Relaxed structures: TaV2MoO6

In TaV2MoO6 at 5 GPa, every O atom was replaced by S or Se. Each began in the structure of TaV2MoO6, and the atoms and the lattice relaxed at 5 GPa within its symmetry.

TaV2MoS6 (R3), at 5 GPa, relaxed in r2SCAN:
{"group": "R3", "cell": {"a": 5.678, "c": 17.206}, "sites": [["Mo", "3a", 0, 0, 0.5124], ["S", "9b", 0.0107, 0.3429, 0.9296], ["S", "9b", 0.0165, 0.672, 0.4307], ["Ta", "3a", 0, 0, 0.0128], ["V", "3a", 0, 0, 0.1792], ["V", "3a", 0, 0, 0.6794]]}

TaV2MoS6 (R3), at 5 GPa, relaxed in PBEsol:
{"group": "R3", "cell": {"a": 5.554, "c": 17.364}, "sites": [["Mo", "3a", 0, 0, 0.4869], ["S", "9b", 0.0022, 0.3217, 0.7372], ["S", "9b", 0.0074, 0.6866, 0.2357], ["Ta", "3a", 0, 0, 0.9867], ["V", "3a", 0, 0, 0.3214], ["V", "3a", 0, 0, 0.8217]]}

TaV2MoS6 (R3), at 5 GPa, relaxed in HSE06:
{"group": "R3", "cell": {"a": 5.572, "c": 17.421}, "sites": [["Mo", "3a", 0, 0, 0.4879], ["S", "9b", 0.0055, 0.6846, 0.2357], ["S", "9b", 0.0111, 0.3444, 0.4038], ["Ta", "3a", 0, 0, 0.9872], ["V", "3a", 0, 0, 0.3205], ["V", "3a", 0, 0, 0.8212]]}

TaV2MoSe6 (R3), at 5 GPa, spin-polarized, relaxed in r2SCAN (doubtful):
{"group": "R3", "cell": {"a": 6.271, "c": 17.402}, "sites": [["Mo", "3a", 0, 0, 0.515], ["Se", "9b", 0.0014, 0.3393, 0.5958], ["Se", "9b", 0.004, 0.6703, 0.4288], ["Ta", "3a", 0, 0, 0.0155], ["V", "3a", 0, 0, 0.182], ["V", "3a", 0, 0, 0.6784]]}

TaV2MoSe6 (R3), at 5 GPa, spin-polarized, relaxed in PBEsol:
{"group": "R3", "cell": {"a": 5.959, "c": 17.551}, "sites": [["Mo", "3a", 0, 0, 0.484], ["Se", "9b", 0.0088, 0.3238, 0.7374], ["Se", "9b", 0.0093, 0.6536, 0.9026], ["Ta", "3a", 0, 0, 0.9844], ["V", "3a", 0, 0, 0.3236], ["V", "3a", 0, 0, 0.8236]]}
